Tetragonal Cu2Co3Ni3 from first principles

Cu2Co3Ni3 was modelled from Fe2Co3Ni3 (P4mm; itself made from Ni3Fe by substitution) by replacing Fe by Cu.

PBEsol: plane-wave DFT (VASP), gave the structure
MACE-MPA-0: machine-learned potential, relaxed for itself

Computing times, on virtual CPUs of a shared server
Method | k-points | One run
PBEsol (VASP) | 10×10×5 | 97 s on 6 CPUs
MACE-MPA-0 | n/a | under 1 s on 1 CPU
One run is the wall time to compute the 8-atom cell from scratch, at fixed geometry with those k-points, plus any analysis of its bands, orbitals and charges, which differs between methods.

The density of states is a broadened average over interpolated bands, and can be 20% or more from the value at the Fermi level itself. The spins were started parallel, and another order may lie lower.

data_Cu2Co3Ni3
_symmetry_space_group_name_H-M 'P4mm'
_symmetry_Int_Tables_number 99
_cell_length_a 3.495
_cell_length_b 3.495
_cell_length_c 6.956
_cell_angle_alpha 90
_cell_angle_beta 90
_cell_angle_gamma 90
loop_
_atom_site_label
_atom_site_fract_x
_atom_site_fract_y
_atom_site_fract_z
Cu1 0 0 0.9993
Cu2 0 0 0.5012
Co1 0 0.5 0.2526
Co2 0.5 0.5 0.4948
Ni1 0.5 0.5 0.0019
Ni2 0 0.5 0.7488

At 0 K, MACE-MPA-0 finds no imaginary vibration in a supercell of 32 atoms. In PBEsol it is unstable against its elements.

Property | PBEsol | MACE-MPA-0
Formation energy (eV/atom) | 0.090 | 0.081
Spin moment per atom (μB) | 0.81 | n/a
Volume per atom (Å³) | 10.62 | 11.20
Bulk modulus (GPa) | n/a | 182
Density of states at E_F (states/eV per atom) | 1.20 | n/a

It has no band gap in PBEsol, and the states at the Fermi level are mainly Co d and Ni d.